Relaxed structures: SnGeSi6

One point defect at a time was put into SnGeSi6: Ge-on-Si antisite (site 4 of 6); Si vacancy (site 5 of 6); Ge vacancy. The perfect cell has 32 atoms. Its lattice was held, and the atoms relaxed.

A neutral Ge-on-Si antisite (site 4 of 6) in SnGeSi6 (P3m1), 32-atom cell, relaxed in r2SCAN:
{"group": "P3m1", "cell": {"a": 7.89, "c": 13.104}, "sites": [["Ge", "1a", 0, 0, 0.5347], ["Ge", "1b", "1/3", "2/3", 0.4727], ["Ge", "3d", 0.3377, 0.1688, 0.4717], ["Si", "1a", 0, 0, 0.2312], ["Si", "1a", 0, 0, 0.7184], ["Si", "1b", "1/3", "2/3", 0.2877], ["Si", "1b", "1/3", "2/3", 0.773], ["Si", "1b", "1/3", "2/3", 0.9526], ["Si", "3d", 0.0003, 0.5001, 0.2306], ["Si", "3d", 0.3337, 0.1668, 0.9535], ["Si", "3d", 0.3338, 0.1669, 0.774], ["Si", "3d", 0.334, 0.167, 0.2871], ["Si", "3d", 0.5001, 0.0002, 0.7154], ["Si", "3d", 0.5001, 0.0002, 0.5344], ["Sn", "1a", 0, 0, 0.0326], ["Sn", "3d", 0.0005, 0.5002, 0.0324]]}

A neutral Ge-on-Si antisite (site 4 of 6) in SnGeSi6 (P3m1), 32-atom cell, relaxed in PBEsol:
{"group": "P3m1", "cell": {"a": 7.869, "c": 13.061}, "sites": [["Ge", "1a", 0, 0, 0.5344], ["Ge", "1b", "1/3", "2/3", 0.473], ["Ge", "3d", 0.338, 0.169, 0.4718], ["Si", "1a", 0, 0, 0.2319], ["Si", "1a", 0, 0, 0.7184], ["Si", "1b", "1/3", "2/3", 0.2877], ["Si", "1b", "1/3", "2/3", 0.7722], ["Si", "1b", "1/3", "2/3", 0.9519], ["Si", "3d", 0.0003, 0.5002, 0.2311], ["Si", "3d", 0.3337, 0.1668, 0.953], ["Si", "3d", 0.3338, 0.1669, 0.7733], ["Si", "3d", 0.3342, 0.1671, 0.2871], ["Si", "3d", 0.5002, 0.0003, 0.5343], ["Si", "3d", 0.5002, 0.0003, 0.7154], ["Sn", "1a", 0, 0, 0.0334], ["Sn", "3d", 0.0006, 0.5003, 0.0331]]}

A neutral Si vacancy (site 5 of 6) in SnGeSi6 (P3m1), 32-atom cell, relaxed in r2SCAN:
{"group": "P3m1", "cell": {"a": 7.89, "c": 13.104}, "sites": [["Ge", "1b", "1/3", "2/3", 0.4685], ["Ge", "3d", 0.3348, 0.1674, 0.4652], ["Si", "1a", 0, 0, 0.5233], ["Si", "1a", 0, 0, 0.7032], ["Si", "1b", "1/3", "2/3", 0.2807], ["Si", "1b", "1/3", "2/3", 0.768], ["Si", "1b", "1/3", "2/3", 0.9468], ["Si", "3d", 0.233, 0.1165, 0.9537], ["Si", "3d", 0.3242, 0.1621, 0.7739], ["Si", "3d", 0.3428, 0.1714, 0.279], ["Si", "3d", 0.5005, 0.0011, 0.5313], ["Si", "3d", 0.5007, 0.0014, 0.2226], ["Si", "3d", 0.5015, 0.003, 0.7151], ["Sn", "1a", 0, 0, 0.1907], ["Sn", "3d", 0.5075, 0.0149, 0.0216]]}

A neutral Si vacancy (site 5 of 6) in SnGeSi6 (P3m1), 32-atom cell, relaxed in PBEsol:
{"group": "P3m1", "cell": {"a": 7.869, "c": 13.061}, "sites": [["Ge", "1c", "2/3", "1/3", 0.4682], ["Ge", "3d", 0.166, 0.3319, 0.4647], ["Si", "1b", "1/3", "2/3", 0.5239], ["Si", "1b", "1/3", "2/3", 0.7043], ["Si", "1c", "2/3", "1/3", 0.2797], ["Si", "1c", "2/3", "1/3", 0.768], ["Si", "1c", "2/3", "1/3", 0.9474], ["Si", "3d", 0.1638, 0.3277, 0.2781], ["Si", "3d", 0.1713, 0.3426, 0.7757], ["Si", "3d", 0.2201, 0.4402, 0.9555], ["Si", "3d", 0.3293, 0.1647, 0.7161], ["Si", "3d", 0.3313, 0.1656, 0.2224], ["Si", "3d", 0.332, 0.166, 0.5318], ["Sn", "1b", "1/3", "2/3", 0.1814], ["Sn", "3d", 0.3124, 0.1562, 0.021]]}

A neutral Ge vacancy in SnGeSi6 (P3m1), 32-atom cell, relaxed in r2SCAN:
{"group": "P3m1", "cell": {"a": 7.89, "c": 13.104}, "sites": [["Ge", "3d", 0.5016, 0.0032, 0.469], ["Si", "1a", 0, 0, 0.3076], ["Si", "1a", 0, 0, 0.7691], ["Si", "1a", 0, 0, 0.9493], ["Si", "1c", "2/3", "1/3", 0.231], ["Si", "1c", "2/3", "1/3", 0.5349], ["Si", "1c", "2/3", "1/3", 0.7159], ["Si", "3d", 0.0004, 0.5002, 0.9531], ["Si", "3d", 0.0014, 0.5007, 0.2851], ["Si", "3d", 0.1619, 0.3238, 0.2349], ["Si", "3d", 0.1682, 0.3365, 0.7125], ["Si", "3d", 0.1721, 0.3441, 0.5327], ["Si", "3d", 0.5001, 0.0002, 0.7735], ["Sn", "1c", "2/3", "1/3", 0.0332], ["Sn", "3d", 0.1654, 0.3308, 0.0347]]}

A neutral Ge vacancy in SnGeSi6 (P3m1), 32-atom cell, relaxed in PBEsol:
{"group": "P3m1", "cell": {"a": 7.869, "c": 13.061}, "sites": [["Ge", "3d", 0.5002, 0.0004, 0.4711], ["Si", "1a", 0, 0, 0.3153], ["Si", "1a", 0, 0, 0.7694], ["Si", "1a", 0, 0, 0.9494], ["Si", "1c", "2/3", "1/3", 0.2317], ["Si", "1c", "2/3", "1/3", 0.5336], ["Si", "1c", "2/3", "1/3", 0.7151], ["Si", "3d", 0.0008, 0.5004, 0.771], ["Si", "3d", 0.0012, 0.5006, 0.2863], ["Si", "3d", 0.0017, 0.5009, 0.9515], ["Si", "3d", 0.1612, 0.3223, 0.2376], ["Si", "3d", 0.162, 0.3239, 0.5287], ["Si", "3d", 0.1672, 0.3344, 0.71], ["Sn", "1c", "2/3", "1/3", 0.0333], ["Sn", "3d", 0.1654, 0.3307, 0.037]]}
